Relaxed structures: HfSi3C4

The Si and Hf atoms of HfSi3C4 were arranged in different patterns on the sites that they share. All patterns used one cell of 16 atoms with 8 of these sites, and the atoms and the lattice relaxed.

HfSi3C4 (Amm2), Amm2 order, relaxed in HSE06 (VASP):
{"group": "Amm2", "cell": {"a": 3.183, "b": 6.454, "c": 9.072}, "sites": [["C", "2b", 0.5, 0, 0.0002], ["C", "2b", 0.5, 0, 0.5184], ["C", "4d", 0, 0.231, 0.742], ["Hf", "2a", 0, 0, 0.3734], ["Si", "2a", 0, 0, 0.8725], ["Si", "4e", 0.5, 0.2456, 0.6257]]}

HfSi3C4 (Amm2), Amm2 order, relaxed in LDA (GPAW):
{"group": "Amm2", "cell": {"a": 3.164, "b": 6.427, "c": 9.01}, "sites": [["C", "2b", 0.5, 0, 0.0004], ["C", "2b", 0.5, 0, 0.5184], ["C", "4d", 0, 0.2306, 0.742], ["Hf", "2a", 0, 0, 0.3728], ["Si", "2a", 0, 0, 0.8731], ["Si", "4e", 0.5, 0.2471, 0.6256]]}

HfSi3C4 (Amm2), Amm2 order, relaxed in r2SCAN+rVV10 (VASP):
{"group": "Amm2", "cell": {"a": 3.187, "b": 6.46, "c": 9.076}, "sites": [["C", "2b", 0.5, 0, 0.0001], ["C", "2b", 0.5, 0, 0.5185], ["C", "4d", 0, 0.2309, 0.7419], ["Hf", "2a", 0, 0, 0.3734], ["Si", "2a", 0, 0, 0.8726], ["Si", "4e", 0.5, 0.2457, 0.6258]]}

HfSi3C4 (P-43m), Imm2 order with 50% unlike pairs, relaxed in PBEsol (VASP):
{"group": "P-43m", "cell": {"a": 4.531}, "sites": [["C", "4e", 0.2327, 0.2327, 0.2327], ["Hf", "1b", 0.5, 0.5, 0.5], ["Si", "3d", 0, 0, 0.5]]}

HfSi3C4 (P-43m), Imm2 order with 50% unlike pairs, relaxed in r2SCAN (VASP):
{"group": "P-43m", "cell": {"a": 4.537}, "sites": [["C", "4e", 0.2328, 0.2328, 0.2328], ["Hf", "1b", 0.5, 0.5, 0.5], ["Si", "3d", 0, 0, 0.5]]}

HfSi3C4 (P-43m), Imm2 order with 50% unlike pairs, relaxed in LDA (GPAW):
{"group": "P-43m", "cell": {"a": 4.503}, "sites": [["C", "4e", 0.2327, 0.2327, 0.7673], ["Hf", "1b", 0.5, 0.5, 0.5], ["Si", "3d", 0, 0, 0.5]]}

HfSi3C4 (P-43m), Imm2 order with 50% unlike pairs, relaxed in r2SCAN+rVV10 (VASP):
{"group": "P-43m", "cell": {"a": 4.532}, "sites": [["C", "4e", 0.2327, 0.2327, 0.7673], ["Hf", "1b", 0.5, 0.5, 0.5], ["Si", "3d", 0, 0, 0.5]]}

HfSi3C4 (Amm2), Imm2 order with 42% unlike pairs, relaxed in HSE06 (VASP):
{"group": "Amm2", "cell": {"a": 3.183, "b": 6.454, "c": 9.072}, "sites": [["C", "2a", 0, 0, 0.2502], ["C", "2a", 0, 0, 0.7684], ["C", "4e", 0.5, 0.231, 0.992], ["Hf", "2b", 0.5, 0, 0.6234], ["Si", "2b", 0.5, 0, 0.1225], ["Si", "4d", 0, 0.2456, 0.8757]]}

HfSi3C4 (Amm2), Imm2 order with 42% unlike pairs, relaxed in PBEsol (VASP):
{"group": "Amm2", "cell": {"a": 3.184, "b": 6.465, "c": 9.068}, "sites": [["C", "2a", 0, 0, 0.2503], ["C", "2a", 0, 0, 0.7684], ["C", "4e", 0.5, 0.2307, 0.992], ["Hf", "2b", 0.5, 0, 0.6229], ["Si", "2b", 0.5, 0, 0.123], ["Si", "4d", 0, 0.2468, 0.8756]]}

HfSi3C4 (Amm2), Imm2 order with 42% unlike pairs, relaxed in r2SCAN (VASP):
{"group": "Amm2", "cell": {"a": 3.191, "b": 6.467, "c": 9.088}, "sites": [["C", "2a", 0, 0, 0.2501], ["C", "2a", 0, 0, 0.7685], ["C", "4e", 0.5, 0.2309, 0.9919], ["Hf", "2b", 0.5, 0, 0.6235], ["Si", "2b", 0.5, 0, 0.1225], ["Si", "4d", 0, 0.2456, 0.8758]]}

HfSi3C4 (Amm2), Imm2 order with 42% unlike pairs, relaxed in LDA (GPAW):
{"group": "Amm2", "cell": {"a": 3.164, "b": 6.427, "c": 9.01}, "sites": [["C", "2a", 0, 0, 0.2504], ["C", "2a", 0, 0, 0.7684], ["C", "4e", 0.5, 0.2306, 0.992], ["Hf", "2b", 0.5, 0, 0.6228], ["Si", "2b", 0.5, 0, 0.1231], ["Si", "4d", 0, 0.2471, 0.8756]]}
